Relaxed structures: Ni3Sn2Sb2

Biaxial strain was applied to Ni3Sn2Sb2 in the (001) plane. Positive strain is tensile. Indices refer to the conventional cell of the ordered crystal (Cm). The atoms and the rest of the lattice relaxed, so that the only stress is the imposed one.

Ni3Sn2Sb2 (Cm), -0.8% biaxial strain in the (001) plane, relaxed in PBEsol (VASP):
{"group": "Cm", "cell": {"a": 12.024, "b": 3.999, "c": 5.281, "beta": 103.76}, "sites": [["Ni", "2a", 0.0014, 0, 0.0076], ["Ni", "2a", 0.2195, 0, 0.3324], ["Ni", "2a", 0.2821, 0.5, 0.6626], ["Sb", "2a", 0.0721, 0.5, 0.3136], ["Sb", "2a", 0.3262, 0.5, 0.1809], ["Sn", "2a", 0.1701, 0, 0.8077], ["Sn", "2a", 0.4287, 0, 0.6952]]}

Ni3Sn2Sb2 (Cm), -1.6% biaxial strain in the (001) plane, relaxed in PBEsol (VASP):
{"group": "Cm", "cell": {"a": 11.927, "b": 3.967, "c": 5.324, "beta": 103.64}, "sites": [["Ni", "2a", 0.0013, 0, 0.0077], ["Ni", "2a", 0.2193, 0, 0.3325], ["Ni", "2a", 0.2822, 0.5, 0.6626], ["Sb", "2a", 0.0716, 0.5, 0.3137], ["Sb", "2a", 0.3259, 0.5, 0.1804], ["Sn", "2a", 0.1702, 0, 0.8079], ["Sn", "2a", 0.4294, 0, 0.6952]]}

Ni3Sn2Sb2 (Cm), -2.4% biaxial strain in the (001) plane, relaxed in PBEsol (VASP):
{"group": "Cm", "cell": {"a": 11.83, "b": 3.934, "c": 5.371, "beta": 103.58}, "sites": [["Ni", "2a", 0.0014, 0, 0.0077], ["Ni", "2a", 0.2194, 0, 0.3328], ["Ni", "2a", 0.2821, 0.5, 0.6624], ["Sb", "2a", 0.0711, 0.5, 0.314], ["Sb", "2a", 0.3256, 0.5, 0.1797], ["Sn", "2a", 0.1703, 0, 0.8083], ["Sn", "2a", 0.4302, 0, 0.695]]}

Ni3Sn2Sb2 (Cm), -2.4% biaxial strain in the (001) plane, other dimensions held, relaxed in PBEsol (VASP):
{"group": "Cm", "cell": {"a": 11.83, "b": 3.934, "c": 5.237, "beta": 103.6}, "sites": [["Ni", "2a", 0.2171, 0, 0.3374], ["Ni", "2a", 0.2813, 0.5, 0.6676], ["Ni", "2a", 0.4987, 0.5, 0.9926], ["Sb", "2a", 0.1737, 0, 0.8182], ["Sb", "2a", 0.429, 0, 0.6864], ["Sn", "2a", 0.0702, 0.5, 0.3049], ["Sn", "2a", 0.3299, 0.5, 0.1929]]}
